Relaxed structures: Ag

The outermost plane of Ag on both faces of a (111) film of Ag was replaced by Fe, Co or Pt. The film has 3 atoms in its cell. They relaxed, at the in-plane lattice that an earlier step gave it.

A (111) film of Ag, about 7 Å thick, relaxed in PBE (GPAW):
3
Lattice="2.9304 0 0 -1.4652 2.5378 0 0 0 17.7882" pbc="T T F"
Ag 0 1.692 6.525
Ag 1.465 0.846 8.894
Ag 0 0 11.264

A (111) film of Ag, about 7 Å thick, with Fe for the outermost Ag, spin-polarized, relaxed in PBE (GPAW):
3
Lattice="2.9304 0 0 -1.4652 2.5378 0 0 0 17.7389" pbc="T T F"
Fe 0 1.692 6.662
Ag 1.465 0.846 8.869
Fe 0 0 11.077

A (111) film of Ag, about 7 Å thick, with Co for the outermost Ag, spin-polarized, relaxed in PBE (GPAW):
3
Lattice="2.9304 0 0 -1.4652 2.5378 0 0 0 17.7389" pbc="T T F"
Co 0 1.692 6.747
Ag 1.465 0.846 8.869
Co 0 0 10.992

A (111) film of Ag, about 7 Å thick, with Pt for the outermost Ag, relaxed in PBE (GPAW):
3
Lattice="2.9304 0 0 -1.4652 2.5378 0 0 0 17.7389" pbc="T T F"
Pt 0 1.692 6.56
Ag 1.465 0.846 8.869
Pt 0 0 11.179
